Relaxed structures: Ge5Se2Te3

Hydrostatic pressure was applied to Ge5Se2Te3. The atoms and the lattice relaxed at each pressure.

Ge5Se2Te3 (R-3m), unstable to distortion according to a learned potential, relaxed in PBEsol (Quantum ESPRESSO):
{"group": "R-3m", "cell": {"a": 4.081, "c": 49.806}, "sites": [["Ge", "3a", 0, 0, 0], ["Ge", "6c", 0, 0, 0.2017], ["Ge", "6c", 0, 0, 0.3948], ["Se", "6c", 0, 0, 0.3025], ["Te", "3b", 0, 0, 0.5], ["Te", "6c", 0, 0, 0.0966]]}

Ge5Se2Te3 (R-3m), unstable to distortion according to a learned potential, relaxed in TPSS (VASP):
{"group": "R-3m", "cell": {"a": 4.147, "c": 50.612}, "sites": [["Ge", "3a", 0, 0, 0], ["Ge", "6c", 0, 0, 0.2017], ["Ge", "6c", 0, 0, 0.3948], ["Se", "6c", 0, 0, 0.3024], ["Te", "3b", 0, 0, 0.5], ["Te", "6c", 0, 0, 0.0966]]}

Ge5Se2Te3 (R-3m), at 0.5 GPa, relaxed in r2SCAN (VASP):
{"group": "R-3m", "cell": {"a": 4.116, "c": 50.209}, "sites": [["Ge", "3a", 0, 0, 0], ["Ge", "6c", 0, 0, 0.2017], ["Ge", "6c", 0, 0, 0.395], ["Se", "6c", 0, 0, 0.3024], ["Te", "3b", 0, 0, 0.5], ["Te", "6c", 0, 0, 0.0967]]}

Ge5Se2Te3 (R-3m), at 0.5 GPa, relaxed in PBEsol (Quantum ESPRESSO):
{"group": "R-3m", "cell": {"a": 4.071, "c": 49.673}, "sites": [["Ge", "3a", 0, 0, 0], ["Ge", "6c", 0, 0, 0.2017], ["Ge", "6c", 0, 0, 0.3948], ["Se", "6c", 0, 0, 0.3025], ["Te", "3b", 0, 0, 0.5], ["Te", "6c", 0, 0, 0.0966]]}

Ge5Se2Te3 (R-3m), at 0.5 GPa, relaxed in TPSS (VASP):
{"group": "R-3m", "cell": {"a": 4.135, "c": 50.453}, "sites": [["Ge", "3a", 0, 0, 0], ["Ge", "6c", 0, 0, 0.2017], ["Ge", "6c", 0, 0, 0.3948], ["Se", "6c", 0, 0, 0.3025], ["Te", "3b", 0, 0, 0.5], ["Te", "6c", 0, 0, 0.0966]]}

Ge5Se2Te3 (R-3m), at 1 GPa, relaxed in r2SCAN (VASP):
{"group": "R-3m", "cell": {"a": 4.105, "c": 50.069}, "sites": [["Ge", "3a", 0, 0, 0], ["Ge", "6c", 0, 0, 0.2017], ["Ge", "6c", 0, 0, 0.395], ["Se", "6c", 0, 0, 0.3024], ["Te", "3b", 0, 0, 0.5], ["Te", "6c", 0, 0, 0.0967]]}

Ge5Se2Te3 (R-3m), at 1 GPa, relaxed in PBEsol (Quantum ESPRESSO):
{"group": "R-3m", "cell": {"a": 4.06, "c": 49.554}, "sites": [["Ge", "3a", 0, 0, 0], ["Ge", "6c", 0, 0, 0.2017], ["Ge", "6c", 0, 0, 0.3947], ["Se", "6c", 0, 0, 0.3025], ["Te", "3b", 0, 0, 0.5], ["Te", "6c", 0, 0, 0.0965]]}

Ge5Se2Te3 (R-3m), at 1 GPa, relaxed in TPSS (VASP):
{"group": "R-3m", "cell": {"a": 4.123, "c": 50.299}, "sites": [["Ge", "3a", 0, 0, 0], ["Ge", "6c", 0, 0, 0.2017], ["Ge", "6c", 0, 0, 0.3947], ["Se", "6c", 0, 0, 0.3025], ["Te", "3b", 0, 0, 0.5], ["Te", "6c", 0, 0, 0.0966]]}

Ge5Se2Te3 (R-3m), at 1.5 GPa, relaxed in r2SCAN (VASP):
{"group": "R-3m", "cell": {"a": 4.093, "c": 49.926}, "sites": [["Ge", "3a", 0, 0, 0], ["Ge", "6c", 0, 0, 0.2017], ["Ge", "6c", 0, 0, 0.395], ["Se", "6c", 0, 0, 0.3024], ["Te", "3b", 0, 0, 0.5], ["Te", "6c", 0, 0, 0.0967]]}

Ge5Se2Te3 (R-3m), at 1.5 GPa, relaxed in PBEsol (Quantum ESPRESSO):
{"group": "R-3m", "cell": {"a": 4.05, "c": 49.419}, "sites": [["Ge", "3a", 0, 0, 0], ["Ge", "6c", 0, 0, 0.2018], ["Ge", "6c", 0, 0, 0.3947], ["Se", "6c", 0, 0, 0.3025], ["Te", "3b", 0, 0, 0.5], ["Te", "6c", 0, 0, 0.0965]]}

Ge5Se2Te3 (R-3m), at 1.5 GPa, relaxed in TPSS (VASP):
{"group": "R-3m", "cell": {"a": 4.112, "c": 50.148}, "sites": [["Ge", "3a", 0, 0, 0], ["Ge", "6c", 0, 0, 0.2018], ["Ge", "6c", 0, 0, 0.3947], ["Se", "6c", 0, 0, 0.3025], ["Te", "3b", 0, 0, 0.5], ["Te", "6c", 0, 0, 0.0965]]}

Ge5Se2Te3 (R-3m), at 2 GPa, relaxed in r2SCAN (VASP):
{"group": "R-3m", "cell": {"a": 4.083, "c": 49.789}, "sites": [["Ge", "3a", 0, 0, 0], ["Ge", "6c", 0, 0, 0.2017], ["Ge", "6c", 0, 0, 0.395], ["Se", "6c", 0, 0, 0.3024], ["Te", "3b", 0, 0, 0.5], ["Te", "6c", 0, 0, 0.0966]]}

Ge5Se2Te3 (R-3m), at 2 GPa, relaxed in PBEsol (Quantum ESPRESSO):
{"group": "R-3m", "cell": {"a": 4.041, "c": 49.286}, "sites": [["Ge", "3a", 0, 0, 0], ["Ge", "6c", 0, 0, 0.2018], ["Ge", "6c", 0, 0, 0.3947], ["Se", "6c", 0, 0, 0.3025], ["Te", "3b", 0, 0, 0.5], ["Te", "6c", 0, 0, 0.0965]]}

Ge5Se2Te3 (R-3m), at 2 GPa, relaxed in TPSS (VASP):
{"group": "R-3m", "cell": {"a": 4.101, "c": 50.006}, "sites": [["Ge", "3a", 0, 0, 0], ["Ge", "6c", 0, 0, 0.2018], ["Ge", "6c", 0, 0, 0.3947], ["Se", "6c", 0, 0, 0.3025], ["Te", "3b", 0, 0, 0.5], ["Te", "6c", 0, 0, 0.0965]]}
